Relaxed structures: Ta2O5

Films of Ta2O5 with (001) faces were cut to different thicknesses. Each has the bulk's composition, and bare surfaces. The in-plane lattice was held at the bulk's, and all atoms relaxed.

The (001) surface of Ta2O5 (C2/c), 5.4 Å film, relaxed in r2SCAN (VASP):
14
Lattice="6.8689 -0.0005 0 -1.728 4.556 0 0 0 18.1033" pbc="T T F"
O 1.089 2.734 6.449
O 3.362 4.162 7.121
Ta 1.401 4.057 7.53
O -0.581 4.545 7.668
Ta 4.834 3.506 8.119
O 3.419 1.622 8.272
O 5.984 2.059 8.814
O 1.619 3.43 9.29
O 4.184 3.867 9.832
Ta 2.769 1.984 9.984
O 1.315 0.944 10.436
Ta 6.203 1.432 10.573
O 4.242 1.327 10.982
O -0.355 2.756 11.654

The (001) surface of Ta2O5 (C2/c), 8.0 Å film, relaxed in r2SCAN (VASP):
21
Lattice="6.8689 -0.0005 0 -1.728 4.556 0 0 0 20.7847" pbc="T T F"
O 3.203 0.747 5.815
O 3.346 3.749 7.128
Ta 1.503 4.472 7.34
O -0.444 3.934 7.412
Ta 4.874 3.069 8.041
O 3.51 1.473 8.447
O 6.028 1.645 8.807
O 1.622 3.33 9.229
O 4.35 3.63 9.741
Ta 2.668 2.253 10.22
O 1.462 0.786 10.392
Ta 6.456 1.084 10.565
O 4.284 1 11.043
O -0.344 2.584 11.555
O 2.616 2.957 11.978
O 4.615 4.497 12.338
Ta 4.263 0.231 12.743
Ta -1.013 3.518 13.444
O 0.802 4.407 13.373
O 4.957 1.754 13.657
O -1.543 4.159 14.969

The (001) surface of Ta2O5 (C2/c), 13.4 Å film, relaxed in r2SCAN (VASP):
35
Lattice="6.8689 -0.0005 0 -1.728 4.556 0 0 0 26.1476" pbc="T T F"
O 3.176 0.716 5.78
O 3.377 3.838 7.12
Ta 1.511 4.522 7.345
O -0.451 4.017 7.451
Ta 4.868 3.156 8.058
O 3.535 1.532 8.425
O 6.029 1.722 8.827
O 1.66 3.318 9.16
O 4.346 3.727 9.765
Ta 2.641 2.239 10.237
O 1.361 0.868 10.429
Ta 6.312 1.097 10.57
O 4.329 1.155 11.066
O -0.408 2.701 11.576
O 2.464 3.145 11.876
O 6.322 0.071 12.425
Ta 4.251 0.245 12.909
O 2.352 0.296 13.074
Ta -0.764 3.555 13.239
O 4.671 2.05 13.723
O 0.379 2.355 14.272
O 2.823 3.927 14.571
O -1.425 4.184 15.082
Ta 3.998 2.825 15.577
O 2.714 1.381 15.718
Ta 0.847 1.559 15.911
O 5.453 1.541 16.383
O 0.866 3.017 16.988
O 3.795 3.481 17.32
O 0.647 0.437 17.722
Ta 5.441 0.768 18.09
O 3.711 0.384 18.696
Ta 0.18 4.017 18.803
O -0.764 2.267 19.028
O 1.457 0.064 20.368
